Crystal record: K2LiScI3Br3 (Cm)

K2LiScI3Br3 was derived from K2LiScBr6 (I4/m) by replacing 50% of the Br by I in an ordered pattern.

Structure relaxed by r2SCAN in our DFT code. Also run on that structure: the hybrid HSE06 (VASP). Relaxed separately: PBEsol (our DFT code).

Computing times, on virtual CPUs of a shared AMD EPYC server
Method | k-points | One run
r2SCAN (our DFT code) | 5×5×5 | 3 min on 1 CPU
PBEsol (our DFT code) | 5×5×5 | 1.9 min on 1 CPU
r2SCAN+D3(BJ)-ATM (our DFT code) | 5×5×5 | 3.3 min on 2 CPUs
r2SCAN50 (VASP) | 3×3×3 | not given
HSE06 (VASP) | 3×3×3 | not given
One run is the wall time to compute the 10-atom cell from scratch, at fixed geometry with those k-points, plus any analysis of its bands, orbitals and charges, which differs between methods.

Spin-orbit coupling is left out of the properties listed below, though the crystal holds I. The formation energy's elemental references include the Br2 molecule and the I2 molecule.

The crystal is monoclinic (Cm). Its primitive cell in JSON:
{"lattice_angstrom": [[-3.8182, 3.8462, 5.9835], [3.8182, -3.8462, 5.9835], [3.6646, 3.6928, -5.9835]], "species": ["Li", "K", "K", "Sc", "I", "I", "I", "Br", "Br", "Br"], "fractional": [[0.9938, 0.0207, 0.0145], [0.7315, 0.229, 0.4919], [0.2629, 0.7604, 0.4919], [0.5098, 0.496, 0.0058], [0.2607, 0.2555, 0.0047], [0.7492, 0.744, 0.0047], [0.1829, 0.6794, 0.8623], [0.3211, 0.19, 0.5111], [0.6853, 0.809, 0.4943], [0.8028, 0.316, 0.1188]]}

Method | Band gap (eV) | Formation energy (eV/atom) | Volume per atom (Å³) | Long-wavelength refractive index
r2SCAN | 2.74 | −1.853 | 33.74 | 1.89
HSE06 | 3.60 | n/a | n/a | n/a
PBEsol | 2.36 | −1.676 | 32.26 | 2.01

In r2SCAN the gap is nearly direct; the valence edge is mainly I p; the conduction edge is mainly Sc d. r2SCAN50 typically makes a semiconductor's gap 2.2 eV too wide. The hybrid r2SCAN50 in the program VASP disagrees on the band gap, giving 6.42 eV.

At 0 K, r2SCAN finds a vibration that is very soft or unstable.